Relaxed structures: CsPN2

In CsPN2, every Cs atom was replaced by K, Rb or Tl. Each began in the structure of CsPN2, and the atoms and the lattice relaxed within its symmetry.

CsPN2 (Fd-3m), relaxed in rVV10 (our DFT code):
{"group": "Fd-3m", "origin": 2, "cell": {"a": 7.69}, "sites": [["Cs", "8a", 0.125, 0.125, 0.125], ["N", "16d", 0, 0, 0.5], ["P", "8b", 0.125, 0.125, 0.625]]}

CsPN2 (Fd-3m), relaxed in GAM (VASP):
{"group": "Fd-3m", "origin": 2, "cell": {"a": 7.665}, "sites": [["Cs", "8a", 0.125, 0.125, 0.125], ["N", "16d", 0, 0, 0.5], ["P", "8b", 0.125, 0.125, 0.625]]}

KPN2 (Fd-3m), unstable to distortion according to a learned potential, relaxed in HSE06 (our DFT code):
{"group": "Fd-3m", "origin": 2, "cell": {"a": 7.417}, "sites": [["K", "8a", 0.125, 0.125, 0.125], ["N", "16d", 0, 0, 0.5], ["P", "8b", 0.125, 0.125, 0.625]]}

KPN2 (Fd-3m), unstable to distortion according to a learned potential, relaxed in r2SCAN (our DFT code):
{"group": "Fd-3m", "origin": 2, "cell": {"a": 7.42}, "sites": [["K", "8a", 0.125, 0.125, 0.125], ["N", "16d", 0, 0, 0.5], ["P", "8b", 0.125, 0.125, 0.625]]}

KPN2 (Fd-3m), unstable to distortion according to a learned potential, relaxed in rVV10 (our DFT code):
{"group": "Fd-3m", "origin": 2, "cell": {"a": 7.484}, "sites": [["K", "8a", 0.125, 0.125, 0.125], ["N", "16d", 0, 0, 0.5], ["P", "8b", 0.125, 0.125, 0.625]]}

KPN2 (Fd-3m), unstable to distortion according to a learned potential, relaxed in GAM (VASP):
{"group": "Fd-3m", "origin": 2, "cell": {"a": 7.446}, "sites": [["K", "8a", 0.125, 0.125, 0.125], ["N", "16d", 0, 0, 0.5], ["P", "8b", 0.125, 0.125, 0.625]]}

RbPN2 (Fd-3m), relaxed in HSE06 (our DFT code):
{"group": "Fd-3m", "origin": 2, "cell": {"a": 7.475}, "sites": [["N", "16d", 0, 0, 0.5], ["P", "8b", 0.125, 0.125, 0.625], ["Rb", "8a", 0.125, 0.125, 0.125]]}

RbPN2 (Fd-3m), relaxed in r2SCAN (our DFT code):
{"group": "Fd-3m", "origin": 2, "cell": {"a": 7.485}, "sites": [["N", "16d", 0, 0, 0.5], ["P", "8b", 0.125, 0.125, 0.625], ["Rb", "8a", 0.125, 0.125, 0.125]]}

RbPN2 (Fd-3m), relaxed in rVV10 (our DFT code):
{"group": "Fd-3m", "origin": 2, "cell": {"a": 7.551}, "sites": [["N", "16d", 0, 0, 0.5], ["P", "8b", 0.125, 0.125, 0.625], ["Rb", "8a", 0.125, 0.125, 0.125]]}

RbPN2 (Fd-3m), relaxed in GAM (VASP):
{"group": "Fd-3m", "origin": 2, "cell": {"a": 7.515}, "sites": [["N", "16d", 0, 0, 0.5], ["P", "8b", 0.125, 0.125, 0.625], ["Rb", "8a", 0.125, 0.125, 0.125]]}

TlPN2 (Fd-3m), unstable to distortion according to a learned potential, relaxed in PBEsol (Quantum ESPRESSO):
{"group": "Fd-3m", "origin": 2, "cell": {"a": 7.484}, "sites": [["N", "16d", 0, 0, 0.5], ["P", "8b", 0.125, 0.125, 0.625], ["Tl", "8a", 0.125, 0.125, 0.125]]}

TlPN2 (Fd-3m), unstable to distortion according to a learned potential, relaxed in r2SCAN (our DFT code):
{"group": "Fd-3m", "origin": 2, "cell": {"a": 7.485}, "sites": [["N", "16d", 0, 0, 0.5], ["P", "8b", 0.125, 0.125, 0.625], ["Tl", "8a", 0.125, 0.125, 0.125]]}

TlPN2 (Fd-3m), unstable to distortion according to a learned potential, relaxed in rVV10 (our DFT code):
{"group": "Fd-3m", "origin": 2, "cell": {"a": 7.562}, "sites": [["N", "16d", 0, 0, 0.5], ["P", "8b", 0.125, 0.125, 0.625], ["Tl", "8a", 0.125, 0.125, 0.125]]}

TlPN2 (Fd-3m), unstable to distortion according to a learned potential, relaxed in GAM (VASP):
{"group": "Fd-3m", "origin": 2, "cell": {"a": 7.535}, "sites": [["N", "16d", 0, 0, 0.5], ["P", "8b", 0.125, 0.125, 0.625], ["Tl", "8a", 0.125, 0.125, 0.125]]}

TlPN2 (Fd-3m), held on the lattice of CsPN2, relaxed in HSE06 (our DFT code):
{"group": "Fd-3m", "origin": 2, "cell": {"a": 7.592}, "sites": [["N", "16d", 0, 0, 0.5], ["P", "8b", 0.125, 0.125, 0.625], ["Tl", "8a", 0.125, 0.125, 0.125]]}

TlPN2 (Fd-3m), held on the lattice of CsPN2, relaxed in PBEsol (Quantum ESPRESSO):
{"group": "Fd-3m", "origin": 2, "cell": {"a": 7.596}, "sites": [["N", "16d", 0, 0, 0.5], ["P", "8b", 0.125, 0.125, 0.625], ["Tl", "8a", 0.125, 0.125, 0.125]]}

TlPN2 (Fd-3m), held on the lattice of CsPN2, relaxed in r2SCAN (our DFT code):
{"group": "Fd-3m", "origin": 2, "cell": {"a": 7.619}, "sites": [["N", "16d", 0, 0, 0.5], ["P", "8b", 0.125, 0.125, 0.625], ["Tl", "8a", 0.125, 0.125, 0.125]]}

TlPN2 (Fd-3m), held on the lattice of CsPN2, relaxed in rVV10 (our DFT code):
{"group": "Fd-3m", "origin": 2, "cell": {"a": 7.69}, "sites": [["N", "16d", 0, 0, 0.5], ["P", "8b", 0.125, 0.125, 0.625], ["Tl", "8a", 0.125, 0.125, 0.125]]}

TlPN2 (Fd-3m), held on the lattice of CsPN2, relaxed in GAM (VASP):
{"group": "Fd-3m", "origin": 2, "cell": {"a": 7.666}, "sites": [["N", "16d", 0, 0, 0.5], ["P", "8b", 0.125, 0.125, 0.625], ["Tl", "8a", 0.125, 0.125, 0.125]]}
